Computed properties of ZrReSn2S8 (C2/m)

ZrReSn2S8 was built from ZrMoSn2S8 (C2/m; itself made from SnS2 by substitution) by replacing Mo by Re.

Method
Our DFT code relaxed the cell in r2SCAN, with our DFT code's soft PAW datasets, plane waves to 500 eV, Gaussian smearing of 0.1 eV. A copy was also relaxed with the hybrid HSE06 (our DFT code) and PBEsol (our DFT code).

Computing times, on virtual CPUs of a shared AMD EPYC server
Method | k-points | One run
r2SCAN (our DFT code) | 6×6×6 | 1.8 min on 1 CPU
PBEsol (our DFT code) | 6×6×6 | 83 s on 1 CPU
TM (VASP) | 6×6×6 | not given
r2SCAN+D3(BJ)-ATM+SOC (our DFT code) | 6×6×6 | 83 s on 4 CPUs
HSE06 (our DFT code) | 6×6×6 | 60 s on 8 CPUs
HSE12s+SOC (our DFT code) | 6×6×6 | 7.2 min on 16 CPUs
One run is the wall time to compute the 12-atom cell from scratch, at fixed geometry with those k-points, plus any analysis of its bands, orbitals and charges, which differs between methods.

The formation energy's elemental references include the S8 molecule. HSE06 tends to make a metal's bands too wide and its moments too large, so a GGA is often nearer to measurement. The density of states is a broadened average over interpolated bands, and can be 20% or more from the value at the Fermi level itself.

Structure
{"space_group": "C2/m (No. 12)", "abc_angstrom": [12.601, 7.447, 7.047], "angles": [90, 122.67, 90], "sites": [["S", "4i", 0.2243, 0, 0.7251], ["S", "4i", 0.2423, 0, 0.2308], ["S", "8j", 0.0048, 0.2348, 0.2721], ["Zr", "2a", 0, 0, 0], ["Re", "2c", 0, 0, 0.5], ["Sn", "4f", 0.25, 0.25, 0.5]]}

Properties
Formation energy (eV/atom): r2SCAN gives −0.732, HSE06 gives −0.633, PBEsol gives −0.645
Volume per atom (Å³): r2SCAN gives 23.19, HSE06 gives 23.23, PBEsol gives 22.44
Bulk modulus (GPa): PBEsol gives 34
Density of states within 0.4 eV of E_F (states/eV per atom): r2SCAN gives 0.47, HSE06 gives 0.32, PBEsol gives 0.49
Shear modulus (GPa): PBEsol gives 22
Debye temperature from elasticity (K): PBEsol gives 253

It has no band gap in r2SCAN, and the states at the Fermi level are mainly Re d and S p. It has none in HSE06 or HSE12s+SOC either.

Stability
At 0 K, r2SCAN finds no imaginary vibration at the zone centre.